CsFeGeO4 (P63)

The starting structure is that of KAlSiO4 (P63), with Al replaced by Fe, K replaced by Cs, and Si replaced by Ge.

VASP relaxed the atoms and the lattice in PBE+U, with PBE PAW potentials (O, Fe_pv, Ge_d, Cs_sv), a 520 eV cutoff, Gaussian smearing of 0.05 eV, U = 5.3 eV on Fe d and 4×3×2 k-points along the computed cell's own vectors. r2SCAN was run once at that geometry, with no U, from the same starting spins. The spins are collinear and spin–orbit coupling is left out, so no moment has an orbital part. An atom's moment is the part within a sphere round it, so the atoms' moments needn't add up to the cell's. In a test, such moments on V to Ni lay typically 0.2 to 0.4 μB from measured ordered moments. In a test, a search of spin orders like the one below ended with antiparallel spins for three in four known antiferromagnets, and with parallel ones for seven in eight ferromagnets.

Computing times, on virtual CPUs of a shared server
Method | k-points | Work | Runs | Total CPU time
PBE+U (VASP) | 4×3×2 | 1 cell of 28 atoms, relaxed | 8 | 4.5 h
r2SCAN (VASP) | 4×3×2 | 1 cell of 28 atoms, fixed geometry | 1 | 1.9 h
A total includes any relaxation, mostly from another method's geometry, and further runs for band edges, spin states, other properties or references, whose cells and meshes can differ.

The PBE+U formation energy is against the pure elements, each relaxed by the same method but with no U on Fe. It includes the fitted corrections of Wang et al. (2021) that the Materials Project uses: −0.687 eV for each O and −2.256 eV for each Fe. In a test on known compounds, such values lay typically 0.05 eV per atom from measured enthalpies, and over 0.18 in one case of ten. It doesn't show whether the crystal is stable against other compounds.

Net spin moment of the 28-atom cell: PBE+U gives 0.00 μB, r2SCAN gives 0.00 μB
Formation energy: PBE+U gives −2.007 eV/atom
Volume: PBE+U gives 18.91 Å³ per atom

In PBE+U the state given has antiparallel spins that cancel, and a gap at the computed k-points. Its spins started with sizes of 5 μB on Fe. The cell was doubled to hold this order. The crystal was first relaxed from a start with parallel spins, and two other patterns of signs were then tried at that geometry. The lower lay 14 meV per atom of Fe below the first state, so it was relaxed in its turn and is the one given. The first had parallel spins, with a net moment of 20.00 μB for this cell. An order that wasn't tried may lie lower. The relaxation kept the symmetry of the atoms and their starting spins. Any distortions of under 0.02 Å were then averaged out.

The crystal is hexagonal (P63). Its 28-atom cell in extended XYZ format, in Å:
28
Lattice="-5.6656 0 0 0 0 -9.5225 0 -9.8132 0" pbc="T T T"
O -1.774 -6.866 -0.092
O -0.607 -4.97 -4.853
O -4 -6.803 -4.853
O -4.498 -7.917 -0.092
O -2.226 -9.75 -0.092
O -1.059 -7.854 -4.853
O -2.833 -8.178 -2.409
O 0 -6.542 -7.17
O -4.607 -1.959 -0.092
O -3.44 -0.063 -4.853
O -1.168 -1.896 -4.853
O -1.665 -3.01 -0.092
O -5.059 -4.844 -0.092
O -3.891 -2.947 -4.853
O 0 -3.271 -2.409
O -2.833 -1.636 -7.17
Fe 0 -6.542 -9.049
Fe -2.833 -8.178 -4.288
Fe -2.833 -1.636 -9.049
Fe 0 -3.271 -4.288
Ge -2.833 -8.178 -0.637
Ge 0 -6.542 -5.398
Ge 0 -3.271 -0.637
Ge -2.833 -1.636 -5.398
Cs 0 0 -2.478
Cs 0 0 -7.239
Cs -2.833 -4.907 -2.478
Cs -2.833 -4.907 -7.239

Spin moments in μB, in the same order of atoms:
PBE+U: 0.11 0.12 −0.12 0.12 −0.12 −0.11 −0.12 0.12 −0.11 −0.12 0.12 −0.12 0.12 0.11 0.12 −0.12 4.23 −4.23 −4.23 4.23 0.00 0.00 0.00 0.00 0.00 0.00 0.00 0.00
r2SCAN: 0.14 0.15 −0.15 0.15 −0.15 −0.14 −0.15 0.15 −0.14 −0.15 0.15 −0.15 0.15 0.14 0.15 −0.15 4.03 −4.03 −4.03 4.03 0.00 0.00 0.00 0.00 0.00 0.00 0.00 0.00